Relaxed structures: W4Rh5Zn

The amount of Ag in W4Rh5Zn was varied, by putting it in place of one Rh atom (site 2 of 3) in cells of 20 and 10 atoms. In each cell the atoms and the lattice relaxed.

W4Rh5Zn (P4/mmm), relaxed in AM05 (Quantum ESPRESSO):
{"group": "P4/mmm", "cell": {"a": 2.743, "c": 18.78}, "sites": [["Rh", "1c", 0.5, 0.5, 0], ["Rh", "2h", 0.5, 0.5, 0.2052], ["Rh", "2h", 0.5, 0.5, 0.4061], ["W", "2g", 0, 0, 0.1029], ["W", "2g", 0, 0, 0.3088], ["Zn", "1b", 0, 0, 0.5]]}

W4Rh5Zn (P4/mmm), relaxed in HSE06 (our DFT code):
{"group": "P4/mmm", "cell": {"a": 2.75, "c": 18.838}, "sites": [["Rh", "1c", 0.5, 0.5, 0], ["Rh", "2h", 0.5, 0.5, 0.2056], ["Rh", "2h", 0.5, 0.5, 0.4053], ["W", "2g", 0, 0, 0.1028], ["W", "2g", 0, 0, 0.3084], ["Zn", "1b", 0, 0, 0.5]]}

Ag substituting for Rh (site 2 of 3) in W4Rh5Zn (P4/mmm), 10% Ag, relaxed in r2SCAN (our DFT code):
20
Lattice="-2.7563 2.7563 0 -2.7563 -2.7563 0 2.7563 0 19.1142" pbc="T T T"
W -2.756 0 1.864
W 0 0 1.864
Ag -1.378 -1.378 3.934
Rh -1.378 1.378 3.915
W -2.756 0 6.003
W 0 0 6.003
Rh -1.378 -1.378 7.818
Rh -1.378 1.378 7.811
Zn -2.756 0 9.598
Zn 0 0 9.598
Rh -1.378 -1.378 11.377
Rh -1.378 1.378 11.374
W -2.756 0 13.212
W 0 0 13.212
Rh -1.378 -1.378 15.173
Rh -1.378 1.378 15.178
W -2.756 0 17.094
W 0 0 17.094
Rh -1.378 -1.378 19.066
Rh -1.378 1.378 19.067

Ag substituting for Rh (site 2 of 3) in W4Rh5Zn (P4/mmm), 10% Ag, relaxed in PBEsol (our DFT code):
20
Lattice="-2.7448 2.7448 0 -2.7448 -2.7448 0 2.7448 0 19.026" pbc="T T T"
W -2.745 0 1.858
W 0 0 1.858
Ag -1.372 -1.372 3.911
Rh -1.372 1.372 3.894
W -2.745 0 5.964
W 0 0 5.964
Rh -1.372 -1.372 7.771
Rh -1.372 1.372 7.765
Zn -2.745 0 9.551
Zn 0 0 9.551
Rh -1.372 -1.372 11.33
Rh -1.372 1.372 11.328
W -2.745 0 13.157
W 0 0 13.157
Rh -1.372 -1.372 15.11
Rh -1.372 1.372 15.114
W -2.745 0 17.019
W 0 0 17.019
Rh -1.372 -1.372 18.981
Rh -1.372 1.372 18.984

Ag substituting for Rh (site 2 of 3) in W4Rh5Zn (P4/mmm), 10% Ag, relaxed in HSE06 (our DFT code):
20
Lattice="-2.7475 2.7475 0 -2.7475 -2.7475 0 2.7475 0 19.0799" pbc="T T T"
W -2.748 0 1.851
W 0 0 1.851
Ag -1.374 -1.374 3.925
Rh -1.374 1.374 3.889
W -2.748 0 5.991
W 0 0 5.991
Rh -1.374 -1.374 7.791
Rh -1.374 1.374 7.781
Zn -2.748 0 9.581
Zn 0 0 9.581
Rh -1.374 -1.374 11.376
Rh -1.374 1.374 11.371
W -2.748 0 13.199
W 0 0 13.199
Rh -1.374 -1.374 15.152
Rh -1.374 1.374 15.157
W -2.748 0 17.064
W 0 0 17.064
Rh -1.374 -1.374 19.035
Rh -1.374 1.374 19.029

Ag substituting for Rh (site 2 of 3) in W4Rh5Zn (P4/mmm), 20% Ag, relaxed in r2SCAN (our DFT code):
10
Lattice="2.7618 0 0 0 2.7618 0 0 0 19.2845" pbc="T T T"
W 0 0 1.781
Ag 1.381 1.381 3.97
W 0 0 6.16
Rh 1.381 1.381 7.947
Zn 0 0 9.725
Rh 1.381 1.381 11.489
W 0 0 13.329
Rh 1.381 1.381 15.289
W 0 0 17.202
Rh 1.381 1.381 19.174

Ag substituting for Rh (site 2 of 3) in W4Rh5Zn (P4/mmm), 20% Ag, relaxed in PBEsol (our DFT code):
10
Lattice="2.75 0 0 0 2.75 0 0 0 19.1793" pbc="T T T"
W 0 0 1.784
Ag 1.375 1.375 3.944
W 0 0 6.105
Rh 1.375 1.375 7.887
Zn 0 0 9.665
Rh 1.375 1.375 11.431
W 0 0 13.262
Rh 1.375 1.375 15.213
W 0 0 17.118
Rh 1.375 1.375 19.077

Ag substituting for Rh (site 2 of 3) in W4Rh5Zn (P4/mmm), 20% Ag, relaxed in AM05 (Quantum ESPRESSO):
10
Lattice="2.7464 0 0 0 2.7464 0 0 0 19.1474" pbc="T T T"
W 0 0 1.786
Ag 1.373 1.373 3.939
W 0 0 6.093
Rh 1.373 1.373 7.877
Zn 0 0 9.649
Rh 1.373 1.373 11.409
W 0 0 13.238
Rh 1.373 1.373 15.186
W 0 0 17.09
Rh 1.373 1.373 19.045

Ag substituting for Rh (site 2 of 3) in W4Rh5Zn (P4/mmm), 20% Ag, relaxed in HSE06 (our DFT code):
10
Lattice="2.7562 0 0 0 2.7562 0 0 0 19.2721" pbc="T T T"
W 0 0 1.752
Ag 1.378 1.378 3.961
W 0 0 6.176
Rh 1.378 1.378 7.929
Zn 0 0 9.727
Rh 1.378 1.378 11.507
W 0 0 13.323
Rh 1.378 1.378 15.273
W 0 0 17.183
Rh 1.378 1.378 19.165
